Relaxed structures: GeSi5N8

Hydrostatic pressure was applied to GeSi5N8. The atoms and the lattice relaxed at each pressure.

GeSi5N8 (F-43m), at 2 GPa, relaxed in r2SCAN (VASP):
{"group": "F-43m", "cell": {"a": 7.793}, "sites": [["Ge", "4a", 0, 0, 0], ["N", "16e", 0.1176, 0.1176, 0.3824], ["N", "16e", 0.1364, 0.1364, 0.8636], ["Si", "4c", 0.25, 0.25, 0.25], ["Si", "16e", 0.1252, 0.1252, 0.6252]]}

GeSi5N8 (F-43m), at 2 GPa, relaxed in PBEsol (Quantum ESPRESSO):
{"group": "F-43m", "cell": {"a": 7.804}, "sites": [["Ge", "4a", 0, 0, 0], ["N", "16e", 0.1176, 0.1176, 0.3824], ["N", "16e", 0.1364, 0.1364, 0.8636], ["Si", "4c", 0.25, 0.25, 0.25], ["Si", "16e", 0.1251, 0.1251, 0.6251]]}

GeSi5N8 (F-43m), at 4 GPa, relaxed in r2SCAN (VASP):
{"group": "F-43m", "cell": {"a": 7.777}, "sites": [["Ge", "4a", 0, 0, 0], ["N", "16e", 0.1177, 0.1177, 0.3823], ["N", "16e", 0.1364, 0.1364, 0.8636], ["Si", "4c", 0.25, 0.25, 0.25], ["Si", "16e", 0.1252, 0.1252, 0.6252]]}

GeSi5N8 (F-43m), at 4 GPa, relaxed in PBEsol (Quantum ESPRESSO):
{"group": "F-43m", "cell": {"a": 7.787}, "sites": [["Ge", "4a", 0, 0, 0], ["N", "16e", 0.1176, 0.1176, 0.3824], ["N", "16e", 0.1363, 0.1363, 0.8637], ["Si", "4c", 0.25, 0.25, 0.25], ["Si", "16e", 0.1251, 0.1251, 0.6251]]}

GeSi5N8 (F-43m), at 6 GPa, relaxed in r2SCAN (VASP):
{"group": "F-43m", "cell": {"a": 7.761}, "sites": [["Ge", "4a", 0, 0, 0], ["N", "16e", 0.1177, 0.1177, 0.3823], ["N", "16e", 0.1363, 0.1363, 0.8637], ["Si", "4c", 0.25, 0.25, 0.25], ["Si", "16e", 0.1252, 0.1252, 0.6252]]}

GeSi5N8 (F-43m), at 6 GPa, relaxed in PBEsol (Quantum ESPRESSO):
{"group": "F-43m", "cell": {"a": 7.771}, "sites": [["Ge", "4a", 0, 0, 0], ["N", "16e", 0.1177, 0.1177, 0.3823], ["N", "16e", 0.1363, 0.1363, 0.8637], ["Si", "4c", 0.25, 0.25, 0.25], ["Si", "16e", 0.1251, 0.1251, 0.6251]]}
